Orthorhombic Ag2ScAsSe4 from first principles

Ag2ScAsSe4 was built from Ag2BiAsSe4 (Imma) by replacing Bi by Sc.

The geometry is from r2SCAN (VASP, 450 eV cutoff) under symmetry constraints. Single-point runs followed with the hybrid HSE06 (VASP). Values from PBEsol (VASP) and the machine-learned potential PET-MAD-S 1.6 follow a separate relaxation.

Computing times, on virtual CPUs of a shared Intel Xeon server
Method | k-points | One run
r2SCAN (VASP) | 6×6×6 | 3 min on 12 CPUs
PBEsol (VASP) | 6×6×6 | 2.9 min on 6 CPUs
HSE06 (VASP) | 6×6×6 | 2.1 h on 16 CPUs
PET-MAD-S 1.6 | n/a | under 1 s on 1 CPU
One run is the wall time to compute the 16-atom cell from scratch, at fixed geometry with those k-points, plus any analysis of its bands, orbitals and charges, which differs between methods. HSE06 (VASP) takes its exact exchange from every second k-point along each axis.

A machine-learned potential finds that this structure, once disturbed, distorts and gains at least 20 meV per atom. The density of states is a broadened average over interpolated bands, and can be 20% or more from the value at the Fermi level itself.

Band gap (eV): r2SCAN gives 0.07, HSE06 gives 0.37, PBEsol gives 0.00
Formation energy (eV/atom): r2SCAN gives −0.663, PBEsol gives −0.559, PET-MAD-S 1.6 gives −0.661
Volume per atom (Å³): r2SCAN gives 21.69, PBEsol gives 20.82, PET-MAD-S 1.6 gives 21.82
Bulk modulus (GPa): PET-MAD-S 1.6 gives 70
Density of states within 0.4 eV of E_F (states/eV per atom): PBEsol gives 0.09

At 0 K, PET-MAD-S 1.6 finds it unstable, with imaginary vibration at the zone centre (down to 86i cm⁻¹).

data_Ag2ScAsSe4
_symmetry_space_group_name_H-M 'Imma'
_symmetry_Int_Tables_number 74
_cell_length_a 7.868
_cell_length_b 7.883
_cell_length_c 11.189
_cell_angle_alpha 90
_cell_angle_beta 90
_cell_angle_gamma 90
loop_
_atom_site_label
_atom_site_fract_x
_atom_site_fract_y
_atom_site_fract_z
As1 0.25 0.25 0.75
Se1 0 0.0091 0.7446
Se2 0.2391 0.25 0.5074
Ag1 0 0 0
Ag2 0.25 0.25 0.25
Sc1 0 0 0.5